Relaxed structures: TaVP2O10

Hydrostatic pressure was applied to TaVP2O10. The atoms and the lattice relaxed at each pressure.

TaVP2O10 (P4mm), relaxed in HSE06 (VASP):
{"group": "P4mm", "cell": {"a": 6.268, "c": 4.204}, "sites": [["O", "1a", 0, 0, 0.2926], ["O", "1b", 0.5, 0.5, 0.6565], ["O", "4e", 0, 0.3068, 0.7948], ["O", "4f", 0.2029, 0.5, 0.2123], ["P", "2c", 0, 0.5, 0.0111], ["Ta", "1a", 0, 0, 0.7155], ["V", "1b", 0.5, 0.5, 0.2848]]}

TaVP2O10 (P4mm), relaxed in N12 (VASP):
{"group": "P4mm", "cell": {"a": 6.253, "c": 4.16}, "sites": [["O", "1a", 0, 0, 0.2894], ["O", "1b", 0.5, 0.5, 0.6659], ["O", "4e", 0, 0.3064, 0.7936], ["O", "4f", 0.2026, 0.5, 0.2122], ["P", "2c", 0, 0.5, 0.0099], ["Ta", "1a", 0, 0, 0.7156], ["V", "1b", 0.5, 0.5, 0.2863]]}

TaVP2O10 (P4mm), at 2 GPa, relaxed in HSE06 (VASP):
{"group": "P4mm", "cell": {"a": 6.258, "c": 4.1}, "sites": [["O", "1a", 0, 0, 0.279], ["O", "1b", 0.5, 0.5, 0.6705], ["O", "4e", 0, 0.3073, 0.7889], ["O", "4f", 0.2029, 0.5, 0.2172], ["P", "2c", 0, 0.5, 0.0111], ["Ta", "1a", 0, 0, 0.7153], ["V", "1b", 0.5, 0.5, 0.2885]]}

TaVP2O10 (P4mm), at 2 GPa, relaxed in PBEsol (VASP):
{"group": "P4mm", "cell": {"a": 6.294, "c": 4.02}, "sites": [["O", "1a", 0, 0, 0.266], ["O", "1b", 0.5, 0.5, 0.688], ["O", "4e", 0, 0.3072, 0.7808], ["O", "4f", 0.2032, 0.5, 0.2232], ["P", "2c", 0, 0.5, 0.0107], ["Ta", "1a", 0, 0, 0.7185], ["V", "1b", 0.5, 0.5, 0.2899]]}

TaVP2O10 (P4mm), at 2 GPa, relaxed in r2SCAN (VASP):
{"group": "P4mm", "cell": {"a": 6.274, "c": 4.045}, "sites": [["O", "1a", 0, 0, 0.2692], ["O", "1b", 0.5, 0.5, 0.6856], ["O", "4e", 0, 0.3079, 0.7836], ["O", "4f", 0.2021, 0.5, 0.2211], ["P", "2c", 0, 0.5, 0.0101], ["Ta", "1a", 0, 0, 0.7159], ["V", "1b", 0.5, 0.5, 0.2903]]}

TaVP2O10 (P4mm), at 2 GPa, relaxed in N12 (VASP):
{"group": "P4mm", "cell": {"a": 6.243, "c": 4.07}, "sites": [["O", "1a", 0, 0, 0.278], ["O", "1b", 0.5, 0.5, 0.6763], ["O", "4e", 0, 0.3068, 0.7889], ["O", "4f", 0.2025, 0.5, 0.2167], ["P", "2c", 0, 0.5, 0.0101], ["Ta", "1a", 0, 0, 0.7156], ["V", "1b", 0.5, 0.5, 0.2876]]}

TaVP2O10 (P4mm), at 4 GPa, relaxed in HSE06 (VASP):
{"group": "P4mm", "cell": {"a": 6.243, "c": 4.04}, "sites": [["O", "1a", 0, 0, 0.2702], ["O", "1b", 0.5, 0.5, 0.6796], ["O", "4e", 0, 0.3076, 0.785], ["O", "4f", 0.203, 0.5, 0.2204], ["P", "2c", 0, 0.5, 0.0112], ["Ta", "1a", 0, 0, 0.7147], ["V", "1b", 0.5, 0.5, 0.2914]]}

TaVP2O10 (P4mm), at 4 GPa, relaxed in PBEsol (VASP):
{"group": "P4mm", "cell": {"a": 6.275, "c": 3.98}, "sites": [["O", "1a", 0, 0, 0.2596], ["O", "1b", 0.5, 0.5, 0.6951], ["O", "4e", 0, 0.3076, 0.7776], ["O", "4f", 0.2032, 0.5, 0.2259], ["P", "2c", 0, 0.5, 0.0107], ["Ta", "1a", 0, 0, 0.7173], ["V", "1b", 0.5, 0.5, 0.2924]]}

TaVP2O10 (P4mm), at 4 GPa, relaxed in r2SCAN (VASP):
{"group": "P4mm", "cell": {"a": 6.257, "c": 4.002}, "sites": [["O", "1a", 0, 0, 0.2628], ["O", "1b", 0.5, 0.5, 0.6925], ["O", "4e", 0, 0.3082, 0.7805], ["O", "4f", 0.2021, 0.5, 0.2237], ["P", "2c", 0, 0.5, 0.0101], ["Ta", "1a", 0, 0, 0.7151], ["V", "1b", 0.5, 0.5, 0.2925]]}

TaVP2O10 (P4mm), at 4 GPa, relaxed in N12 (VASP):
{"group": "P4mm", "cell": {"a": 6.228, "c": 4.012}, "sites": [["O", "1a", 0, 0, 0.2699], ["O", "1b", 0.5, 0.5, 0.6853], ["O", "4e", 0, 0.3071, 0.7849], ["O", "4f", 0.2025, 0.5, 0.2199], ["P", "2c", 0, 0.5, 0.0101], ["Ta", "1a", 0, 0, 0.7151], ["V", "1b", 0.5, 0.5, 0.2904]]}

TaVP2O10 (P4mm), at 6 GPa, relaxed in HSE06 (VASP):
{"group": "P4mm", "cell": {"a": 6.227, "c": 3.997}, "sites": [["O", "1a", 0, 0, 0.2636], ["O", "1b", 0.5, 0.5, 0.6867], ["O", "4e", 0, 0.3079, 0.7819], ["O", "4f", 0.203, 0.5, 0.223], ["P", "2c", 0, 0.5, 0.0112], ["Ta", "1a", 0, 0, 0.7138], ["V", "1b", 0.5, 0.5, 0.2938]]}

TaVP2O10 (P4mm), at 6 GPa, relaxed in PBEsol (VASP):
{"group": "P4mm", "cell": {"a": 6.256, "c": 3.949}, "sites": [["O", "1a", 0, 0, 0.2545], ["O", "1b", 0.5, 0.5, 0.7009], ["O", "4e", 0, 0.3079, 0.7749], ["O", "4f", 0.2031, 0.5, 0.2283], ["P", "2c", 0, 0.5, 0.0108], ["Ta", "1a", 0, 0, 0.7158], ["V", "1b", 0.5, 0.5, 0.2946]]}

TaVP2O10 (P4mm), at 6 GPa, relaxed in r2SCAN (VASP):
{"group": "P4mm", "cell": {"a": 6.239, "c": 3.97}, "sites": [["O", "1a", 0, 0, 0.2576], ["O", "1b", 0.5, 0.5, 0.6981], ["O", "4e", 0, 0.3085, 0.7779], ["O", "4f", 0.2021, 0.5, 0.226], ["P", "2c", 0, 0.5, 0.0102], ["Ta", "1a", 0, 0, 0.714], ["V", "1b", 0.5, 0.5, 0.2944]]}

TaVP2O10 (P4mm), at 6 GPa, relaxed in N12 (VASP):
{"group": "P4mm", "cell": {"a": 6.208, "c": 3.969}, "sites": [["O", "1a", 0, 0, 0.2623], ["O", "1b", 0.5, 0.5, 0.6948], ["O", "4e", 0, 0.3075, 0.7812], ["O", "4f", 0.2025, 0.5, 0.2226], ["P", "2c", 0, 0.5, 0.0099], ["Ta", "1a", 0, 0, 0.713], ["V", "1b", 0.5, 0.5, 0.2949]]}
